Relaxed structures: Cd3SnS4

One point defect at a time was put into Cd3SnS4: S vacancy (next to 5 Cd and 1 Sn); Cd vacancy (site 2 of 2); Sn-on-Cd antisite (site 2 of 2). The perfect cell has 32 atoms. Its lattice was held, and the atoms relaxed.

Cd3SnS4 (P4/mmm), relaxed in r2SCAN:
{"group": "P4/mmm", "cell": {"a": 3.929, "c": 11.028}, "sites": [["Cd", "1b", 0, 0, 0.5], ["Cd", "2h", 0.5, 0.5, 0.256], ["S", "1c", 0.5, 0.5, 0], ["S", "1d", 0.5, 0.5, 0.5], ["S", "2g", 0, 0, 0.2571], ["Sn", "1a", 0, 0, 0]]}

A neutral S vacancy (next to 5 Cd and 1 Sn) in Cd3SnS4 (P4/mmm), 32-atom cell, relaxed in r2SCAN:
{"group": "I4mm", "cell": {"a": 7.859, "c": 22.057}, "sites": [["Cd", "2a", 0, 0, 0.2545], ["Cd", "2a", 0, 0, 0.75], ["Cd", "4b", 0, 0.5, 0.2483], ["Cd", "8c", 0.2463, 0.2463, 0.8721], ["Cd", "8c", 0.2473, 0.2473, 0.6263], ["S", "2a", 0, 0, 0.3753], ["S", "2a", 0, 0, 0.6317], ["S", "2a", 0, 0, 0.8663], ["S", "4b", 0, 0.5, 0.1264], ["S", "4b", 0, 0.5, 0.3693], ["S", "8c", 0.2415, 0.2415, 0.2468], ["S", "8c", 0.2459, 0.2459, 0.9998], ["Sn", "2a", 0, 0, 0.0301], ["Sn", "2a", 0, 0, 0.499], ["Sn", "4b", 0, 0.5, 0.4986]]}

A neutral S vacancy (next to 5 Cd and 1 Sn) in Cd3SnS4 (P4/mmm), 32-atom cell, relaxed in PBEsol:
{"group": "I4mm", "cell": {"a": 7.775, "c": 21.816}, "sites": [["Cd", "2a", 0, 0, 0.2539], ["Cd", "2a", 0, 0, 0.7506], ["Cd", "4b", 0, 0.5, 0.2482], ["Cd", "8c", 0.2469, 0.2469, 0.8722], ["Cd", "8c", 0.2471, 0.2471, 0.626], ["S", "2a", 0, 0, 0.3749], ["S", "2a", 0, 0, 0.6314], ["S", "2a", 0, 0, 0.8675], ["S", "4b", 0, 0.5, 0.1263], ["S", "4b", 0, 0.5, 0.3693], ["S", "8c", 0.2418, 0.2418, 0.2466], ["S", "8c", 0.2455, 0.2455, 0.9998], ["Sn", "2a", 0, 0, 0.0312], ["Sn", "2a", 0, 0, 0.4994], ["Sn", "4b", 0, 0.5, 0.4984]]}

A neutral Cd vacancy (site 2 of 2) in Cd3SnS4 (P4/mmm), 32-atom cell, relaxed in r2SCAN:
{"group": "I4/mmm", "cell": {"a": 7.859, "c": 22.057}, "sites": [["Cd", "2b", 0, 0, 0.5], ["Cd", "4c", 0, 0.5, 0], ["Cd", "16m", 0.2472, 0.2472, 0.1179], ["S", "4e", 0, 0, 0.1291], ["S", "4e", 0, 0, 0.3729], ["S", "8f", 0.25, 0.25, 0.25], ["S", "8g", 0, 0.5, 0.1237], ["S", "8h", 0.2405, 0.2405, 0.5], ["Sn", "4d", 0, 0.5, 0.25], ["Sn", "4e", 0, 0, 0.2487]]}

A neutral Cd vacancy (site 2 of 2) in Cd3SnS4 (P4/mmm), 32-atom cell, relaxed in PBEsol:
{"group": "I4/mmm", "cell": {"a": 7.775, "c": 21.816}, "sites": [["Cd", "2b", 0, 0, 0.5], ["Cd", "4c", 0, 0.5, 0], ["Cd", "16m", 0.2474, 0.2474, 0.1185], ["S", "4e", 0, 0, 0.1287], ["S", "4e", 0, 0, 0.3729], ["S", "8f", 0.25, 0.25, 0.25], ["S", "8g", 0, 0.5, 0.1239], ["S", "8h", 0.2405, 0.2405, 0.5], ["Sn", "4d", 0, 0.5, 0.25], ["Sn", "4e", 0, 0, 0.2487]]}

A neutral Sn-on-Cd antisite (site 2 of 2) in Cd3SnS4 (P4/mmm), 32-atom cell, relaxed in r2SCAN:
{"group": "I4/mmm", "cell": {"a": 7.859, "c": 22.057}, "sites": [["Cd", "2b", 0, 0, 0.5], ["Cd", "4c", 0, 0.5, 0], ["Cd", "16m", 0.2487, 0.2487, 0.3771], ["S", "4e", 0, 0, 0.1263], ["S", "4e", 0, 0, 0.379], ["S", "8f", 0.25, 0.25, 0.25], ["S", "8g", 0, 0.5, 0.1211], ["S", "8h", 0.2456, 0.2456, 0.5], ["Sn", "2a", 0, 0, 0], ["Sn", "4d", 0, 0.5, 0.25], ["Sn", "4e", 0, 0, 0.2506]]}

A neutral Sn-on-Cd antisite (site 2 of 2) in Cd3SnS4 (P4/mmm), 32-atom cell, relaxed in PBEsol:
{"group": "I4/mmm", "cell": {"a": 7.775, "c": 21.816}, "sites": [["Cd", "2b", 0, 0, 0.5], ["Cd", "4c", 0, 0.5, 0], ["Cd", "16m", 0.2491, 0.2491, 0.3769], ["S", "4e", 0, 0, 0.1262], ["S", "4e", 0, 0, 0.3791], ["S", "8f", 0.25, 0.25, 0.25], ["S", "8g", 0, 0.5, 0.1212], ["S", "8h", 0.2457, 0.2457, 0.5], ["Sn", "2a", 0, 0, 0], ["Sn", "4d", 0, 0.5, 0.25], ["Sn", "4e", 0, 0, 0.2511]]}
